Relaxed structures: Ti2CrN

In Ti2CrN, every Ti atom was replaced by V, Zr, Mo or Hf. Each began in the structure of Ti2CrN, and the atoms and the lattice relaxed within its symmetry.

Ti2CrN (P63/mmc), spin-polarized, unstable to distortion according to a learned potential, relaxed in PBEsol:
{"group": "P6_3/mmc", "cell": {"a": 2.892, "c": 13.242}, "sites": [["Cr", "2d", "1/3", "2/3", 0.75], ["N", "2a", 0, 0, 0], ["Ti", "4f", "1/3", "2/3", 0.0922]]}

V2CrN (P63/mmc), unstable to distortion according to a learned potential, relaxed in PBEsol:
{"group": "P6_3/mmc", "cell": {"a": 2.774, "c": 12.796}, "sites": [["Cr", "2d", "1/3", "2/3", 0.75], ["N", "2a", 0, 0, 0], ["V", "4f", "1/3", "2/3", 0.0897]]}

Zr2CrN (P63/mmc), spin-polarized, not the ground state, relaxed in r2SCAN:
{"group": "P6_3/mmc", "cell": {"a": 3.21, "c": 14.506}, "sites": [["Cr", "2d", "1/3", "2/3", 0.75], ["N", "2a", 0, 0, 0], ["Zr", "4f", "1/3", "2/3", 0.0914]]}

Mo2CrN (P63/mmc), spin-polarized, unstable to distortion according to a learned potential, relaxed in r2SCAN:
{"group": "P6_3/mmc", "cell": {"a": 2.847, "c": 14.616}, "sites": [["Cr", "2d", "1/3", "2/3", 0.75], ["Mo", "4f", "1/3", "2/3", 0.0942], ["N", "2a", 0, 0, 0]]}

Hf2CrN (P63/mmc), spin-polarized, not the ground state, relaxed in PBEsol:
{"group": "P6_3/mmc", "cell": {"a": 3.11, "c": 13.963}, "sites": [["Cr", "2d", "1/3", "2/3", 0.75], ["Hf", "4f", "1/3", "2/3", 0.0959], ["N", "2a", 0, 0, 0]]}

V2CrN (P63/mmc), held on the lattice of Ti2CrN, spin-polarized, relaxed in r2SCAN (doubtful):
{"group": "P6_3/mmc", "cell": {"a": 2.944, "c": 13.655}, "sites": [["Cr", "2d", "1/3", "2/3", 0.75], ["N", "2a", 0, 0, 0], ["V", "4f", "1/3", "2/3", 0.0818]]}

V2CrN (P63/mmc), held on the lattice of Ti2CrN, spin-polarized, relaxed in PBEsol:
{"group": "P6_3/mmc", "cell": {"a": 2.892, "c": 13.242}, "sites": [["Cr", "2d", "1/3", "2/3", 0.75], ["N", "2a", 0, 0, 0], ["V", "4f", "1/3", "2/3", 0.0849]]}
